Relaxed structures: NaSmS2

Films of NaSmS2 with (11-20) faces were cut to different thicknesses. Each has the bulk's composition, and bare surfaces. Indices refer to the conventional cell of the ordered crystal (R-3m). On the cubic axes of the simpler crystal in which Na and Sm aren't told apart, (11-20) is of the type {110}. The in-plane lattice was held at the bulk's, and all atoms relaxed.

NaSmS2 (R-3m), spin-polarized, relaxed in LDA (VASP):
{"group": "R-3m", "cell": {"a": 3.996, "c": 19.128}, "sites": [["Na", "3b", 0, 0, 0.5], ["S", "6c", 0, 0, 0.2558], ["Sm", "3a", 0, 0, 0]]}

The (11-20) surface of NaSmS2 (R-3m), 4.0 Å film, spin-polarized, relaxed in LDA (VASP):
8
Lattice="6.7802 -0.0001 0 -2.3546 6.5079 0 0 0 14.9977" pbc="T T F"
S 0.957 1.644 6.51
S 3.468 4.863 6.51
Sm -1.177 3.254 6.73
Na 3.39 0 6.751
Na 2.213 3.254 8.247
Sm 0 0 8.268
S 4.646 1.609 8.488
S -0.22 4.898 8.488
